Computed properties of Na3Li3Bi2 (P-6m2)

The starting structure is that of Li3Sb (P6_3/mmc), with Sb replaced by Bi and half of the Li replaced by Na in one ordered arrangement.

We optimised the atoms and lattice with plane-wave PBE in VASP, keeping the symmetry. For comparison we relaxed it with the machine-learned potential MACE-MPA-0.

Computing times, on virtual CPUs of a shared server
Method | k-points | One run
PBE (VASP) | 6×6×3 | 2.7 min on 1 CPU
mBJ (VASP) | 6×6×3 | 81 s on 2 CPUs
MACE-MPA-0 | n/a | under 1 s on 1 CPU
One run is the wall time to compute the 8-atom cell from scratch, at fixed geometry with those k-points, plus any analysis of its bands, orbitals and charges, which differs between methods.

Property | Method and value
Formation energy (eV/atom) | PBE gives −0.402, MACE-MPA-0 gives −0.388
Bulk modulus (GPa) | PBE gives 21, MACE-MPA-0 gives 22
Shear modulus (GPa) | PBE gives 11, MACE-MPA-0 gives 13

At 0 K, PBE finds no imaginary vibration at the zone centre, though MACE-MPA-0 finds it unstable, with imaginary vibration in a supercell of 32 atoms (down to 54i cm⁻¹).

data_Na3Li3Bi2
_symmetry_space_group_name_H-M 'P-6m2'
_symmetry_Int_Tables_number 187
_cell_length_a 5.183
_cell_length_b 5.183
_cell_length_c 9.234
_cell_angle_alpha 90
_cell_angle_beta 90
_cell_angle_gamma 120
loop_
_atom_site_label
_atom_site_fract_x
_atom_site_fract_y
_atom_site_fract_z
Li1 0.6667 0.3333 0.1628
Li2 0 0 0
Na1 0.3333 0.6667 0.3323
Na2 0 0 0.5
Bi1 0.6667 0.3333 0.5
Bi2 0.3333 0.6667 0